Relaxed structures: LaY3N4

Biaxial strain was applied to LaY3N4 in the (001) plane. Positive strain is tensile. Indices refer to the conventional cell of the ordered crystal (Cmmm). On the cubic axes of the simpler crystal in which Y and La aren't told apart, (001) is of the type {110}. The atoms and the rest of the lattice relaxed, so that the only stress is the imposed one.

LaY3N4 (Cmmm), relaxed in PBEsol (Quantum ESPRESSO):
{"group": "Cmmm", "cell": {"a": 7.028, "b": 9.92, "c": 3.502}, "sites": [["La", "2d", 0, 0, 0.5], ["N", "4g", 0.2392, 0.5, 0], ["N", "4j", 0, 0.2547, 0.5], ["Y", "2c", 0, 0.5, 0.5], ["Y", "4e", 0.25, 0.25, 0]]}

LaY3N4 (Cmmm), -2% biaxial strain in the (001) plane, relaxed in PBEsol (Quantum ESPRESSO):
{"group": "Cmmm", "cell": {"a": 6.887, "b": 9.722, "c": 3.546}, "sites": [["La", "2d", 0, 0, 0.5], ["N", "4g", 0.2396, 0.5, 0], ["N", "4j", 0, 0.2554, 0.5], ["Y", "2c", 0, 0.5, 0.5], ["Y", "4e", 0.25, 0.25, 0]]}

LaY3N4 (Cmmm), -1% biaxial strain in the (001) plane, relaxed in PBEsol (Quantum ESPRESSO):
{"group": "Cmmm", "cell": {"a": 6.957, "b": 9.821, "c": 3.523}, "sites": [["La", "2d", 0, 0, 0.5], ["N", "4g", 0.2394, 0.5, 0], ["N", "4j", 0, 0.2551, 0.5], ["Y", "2c", 0, 0.5, 0.5], ["Y", "4e", 0.25, 0.25, 0]]}

LaY3N4 (Cmmm), +1% biaxial strain in the (001) plane, relaxed in PBEsol (Quantum ESPRESSO):
{"group": "Cmmm", "cell": {"a": 7.098, "b": 10.019, "c": 3.482}, "sites": [["La", "2d", 0, 0, 0.5], ["N", "4g", 0.239, 0.5, 0], ["N", "4j", 0, 0.2543, 0.5], ["Y", "2c", 0, 0.5, 0.5], ["Y", "4e", 0.25, 0.25, 0]]}

LaY3N4 (Cmmm), +2% biaxial strain in the (001) plane, relaxed in PBEsol (Quantum ESPRESSO):
{"group": "Cmmm", "cell": {"a": 7.168, "b": 10.118, "c": 3.464}, "sites": [["La", "2d", 0, 0, 0.5], ["N", "4g", 0.2388, 0.5, 0], ["N", "4j", 0, 0.2539, 0.5], ["Y", "2c", 0, 0.5, 0.5], ["Y", "4e", 0.25, 0.25, 0]]}

LaY3N4 (Cmmm), +2% biaxial strain in the (001) plane, other dimensions held, relaxed in PBEsol (Quantum ESPRESSO):
{"group": "Cmmm", "cell": {"a": 7.168, "b": 10.118, "c": 3.502}, "sites": [["La", "2d", 0, 0, 0.5], ["N", "4g", 0.2392, 0.5, 0], ["N", "4j", 0, 0.2541, 0.5], ["Y", "2c", 0, 0.5, 0.5], ["Y", "4e", 0.25, 0.25, 0]]}
